Crystal record: Zr10CrSb5 (I422)

The starting structure is Materials Project mp-1215707.

Method
VASP relaxed the atoms and the lattice in PBE, with PBE PAW potentials (Cr_pv, Zr_sv, Sb), a 520 eV cutoff, Gaussian smearing of 0.1 eV and 5×5×5 k-points along the computed cell's own vectors. The spins are collinear and spin–orbit coupling is left out, so no moment has an orbital part. An atom's moment is the part within a sphere round it, so the atoms' moments needn't add up to the cell's. In a test, such moments on V to Ni lay typically 0.2 to 0.4 μB from measured ordered moments.

Computing times, on virtual CPUs of a shared Intel Xeon server
Method | k-points | Work | Runs | Total CPU time
PBE (VASP) | 5×5×5 | 1 cell of 16 atoms, relaxed | 3 | 1.8 h
A total includes any relaxation, mostly from another method's geometry, and further runs for band edges, spin states, other properties or references, whose cells and meshes can differ.

The PBE formation energy is against the pure elements, each relaxed by the same method, and has no fitted corrections. In a test on known compounds, such values lay typically 0.05 eV per atom from measured enthalpies, and over 0.18 in one case of ten. It doesn't show whether the crystal is stable against other compounds.

Structure
The crystal is tetragonal, I422 (No. 97), with a = 11.187 Å, c = 5.573 Å. These and the sites are of the conventional cell, and the computed one has 16 atoms.

Element | Site | Position | Spin moment in PBE (μB)
Cr | 2a | 0, 0, 0 | 1.07
Zr | 16k | 0.2136, 0.0762, 0.2390 | −0.03
Zr | 4c | 0, 1/2, 0 | 0.06
Sb | 8j | 0.1634, 0.3366, 1/4 | 0.00
Sb | 2b | 0, 0, 1/2 | 0.00

Results
Property | Method and value
Net spin moment of the 16-atom cell | PBE gives 1.00 μB
Formation energy | PBE gives −0.591 eV/atom
Volume | PBE gives 21.80 Å³ per atom

In PBE the state given has parallel spins, and no gap or one of under 0.1 eV. Its spins started with sizes of 3 μB on Cr. The crystal was relaxed from a start with parallel spins. No other order was tried, so the true one is left open. The relaxation kept the symmetry of the atoms and their starting spins. Any distortions of under 0.02 Å were then averaged out.